Relaxed structures: HfCu2

Films of HfCu2 with (10-11) faces were cut to different thicknesses. Each has the bulk's composition, and bare surfaces. The in-plane lattice was held at the bulk's, and all atoms relaxed.

The (10-11) surface of HfCu2 (P6/mmm), 6.7 Å film, relaxed in r2SCAN:
9
Lattice="5.1077 0.009 0 -1.7595 3.8482 0 0 0 18.2079" pbc="T T F"
Cu 4.074 1.863 6.63
Hf 1.439 0.658 6.945
Cu 2.261 3.36 7.155
Cu 0.537 2.572 8.649
Hf 3.153 1.441 9.104
Cu 0.661 0.302 9.559
Cu 2.285 3.371 11.053
Hf -0.241 2.216 11.263
Cu 2.231 1.02 11.578

The (10-11) surface of HfCu2 (P6/mmm), 6.7 Å film, relaxed in PBEsol:
9
Lattice="5.0752 0 0 -1.7551 3.8386 0 0 0 18.2079" pbc="T T F"
Cu 4.09 1.87 6.651
Hf 1.469 0.671 6.956
Cu 2.278 3.362 7.189
Cu 0.548 2.571 8.672
Hf 3.13 1.431 9.104
Cu 0.637 0.291 9.536
Cu 2.227 3.339 11.019
Hf -0.283 2.191 11.252
Cu 2.171 0.992 11.557

The (10-11) surface of HfCu2 (P6/mmm), 11.2 Å film, relaxed in r2SCAN:
15
Lattice="5.1077 0.009 0 -1.7595 3.8482 0 0 0 22.6718" pbc="T T F"
Cu 3.87 1.769 6.436
Hf 1.198 0.548 7.006
Cu 2.051 3.264 6.968
Cu 0.604 2.602 8.754
Hf 3.216 1.471 8.962
Cu 0.693 0.317 9.605
Cu 2.154 3.311 10.931
Hf -0.379 2.153 11.336
Cu 2.197 1.004 11.74
Cu 0.309 0.141 13.066
Hf 1.134 2.845 13.71
Cu 3.747 1.713 13.918
Cu 2.299 1.051 15.703
Hf 3.152 3.768 15.665
Cu 0.481 2.546 16.236

The (10-11) surface of HfCu2 (P6/mmm), 11.2 Å film, relaxed in PBEsol:
15
Lattice="5.0752 0 0 -1.7551 3.8386 0 0 0 22.6718" pbc="T T F"
Cu 3.942 1.802 6.5
Hf 1.279 0.585 7.029
Cu 2.113 3.287 7.033
Cu 0.622 2.605 8.772
Hf 3.208 1.467 9.004
Cu 0.692 0.317 9.603
Cu 2.141 3.299 10.938
Hf -0.38 2.147 11.336
Cu 2.174 0.994 11.734
Cu 0.303 0.138 13.069
Hf 1.107 2.827 13.668
Cu 3.693 1.689 13.9
Cu 2.202 1.007 15.638
Hf 3.036 3.709 15.643
Cu 0.373 2.491 16.172

The (10-11) surface of HfCu2 (P6/mmm), 15.6 Å film, relaxed in r2SCAN:
21
Lattice="5.1077 0.009 0 -1.7595 3.8482 0 0 0 27.1357" pbc="T T F"
Cu 3.812 1.743 6.391
Cu 1.986 3.235 6.931
Hf 1.134 0.519 6.97
Cu 0.547 2.576 8.728
Hf 3.176 1.452 8.916
Cu 0.639 0.292 9.573
Cu 2.071 3.273 10.831
Hf -0.497 2.099 11.365
Cu 2.11 0.965 11.625
Cu 0.406 0.186 13.187
Hf 1.198 2.874 13.568
Cu 3.749 1.714 13.949
Cu 2.045 0.935 15.511
Hf 2.893 3.649 15.771
Cu 0.324 2.475 16.304
Cu 3.516 1.607 17.563
Hf 0.979 0.448 18.219
Cu 1.848 3.171 18.408
Hf 3.021 1.381 20.166
Cu 0.409 2.513 20.204
Cu 0.343 0.157 20.745

The (10-11) surface of HfCu2 (P6/mmm), 15.6 Å film, relaxed in PBEsol:
21
Lattice="5.0752 0 0 -1.7551 3.8386 0 0 0 27.1357" pbc="T T F"
Cu 3.948 1.805 6.504
Hf 1.285 0.587 7.01
Cu 2.118 3.289 7.046
Cu 0.597 2.593 8.757
Hf 3.193 1.46 9.003
Cu 0.667 0.305 9.582
Cu 2.101 3.281 10.881
Hf -0.452 2.114 11.371
Cu 2.125 0.971 11.657
Cu 0.409 0.187 13.196
Hf 1.185 2.862 13.568
Cu 3.717 1.699 13.94
Cu 2.001 0.915 15.479
Hf 2.822 3.611 15.764
Cu 0.269 2.443 16.254
Cu 3.458 1.581 17.554
Hf 0.933 0.426 18.133
Cu 1.773 3.131 18.378
Hf 2.841 1.299 20.125
Cu 0.252 2.436 20.089
Cu 0.178 0.081 20.632

The (10-11) surface of HfCu2 (P6/mmm), 20.1 Å film, relaxed in r2SCAN:
27
Lattice="5.1077 0.009 0 -1.7595 3.8482 0 0 0 31.5996" pbc="T T F"
Cu 3.77 1.724 6.372
Hf 1.095 0.501 6.938
Cu 1.947 3.216 6.912
Cu 0.49 2.551 8.693
Hf 3.121 1.427 8.895
Cu 0.581 0.266 9.538
Cu 2.008 3.244 10.786
Hf -0.558 2.071 11.35
Cu 2.049 0.937 11.579
Cu 0.391 0.179 13.199
Hf 1.184 2.868 13.51
Cu 3.743 1.711 13.96
Cu 1.974 0.903 15.426
Hf 2.774 3.595 15.8
Cu 0.226 2.429 16.173
Cu 3.564 1.63 17.64
Hf 1.016 0.465 18.089
Cu 1.809 3.154 18.401
Cu 0.151 2.395 20.021
Hf 2.758 1.261 20.25
Cu 0.192 0.088 20.813
Cu 1.619 3.067 22.061
Hf 4.187 1.914 22.705
Cu 1.71 0.782 22.906
Cu 0.253 0.116 24.687
Hf 1.105 2.831 24.662
Cu 3.537 1.617 25.227

The (10-11) surface of HfCu2 (P6/mmm), 20.1 Å film, relaxed in PBEsol:
27
Lattice="5.0752 0 0 -1.7551 3.8386 0 0 0 31.5996" pbc="T T F"
Cu 3.932 1.798 6.495
Hf 1.27 0.581 7.008
Cu 2.103 3.282 7.037
Cu 0.588 2.589 8.756
Hf 3.185 1.456 8.994
Cu 0.657 0.3 9.581
Cu 2.085 3.274 10.869
Hf -0.471 2.105 11.375
Cu 2.108 0.964 11.645
Cu 0.406 0.186 13.209
Hf 1.186 2.863 13.545
Cu 3.724 1.702 13.957
Cu 1.966 0.899 15.429
Hf 2.75 3.578 15.8
Cu 0.215 2.419 16.17
Cu 3.532 1.615 17.642
Hf 0.995 0.455 18.054
Cu 1.774 3.132 18.391
Cu 0.072 2.354 19.954
Hf 2.651 1.212 20.225
Cu 0.096 0.044 20.731
Cu 1.524 3.017 22.019
Hf 4.07 1.861 22.606
Cu 1.593 0.728 22.843
Cu 0.077 0.035 24.563
Hf 0.91 2.737 24.592
Cu 3.323 1.519 25.104
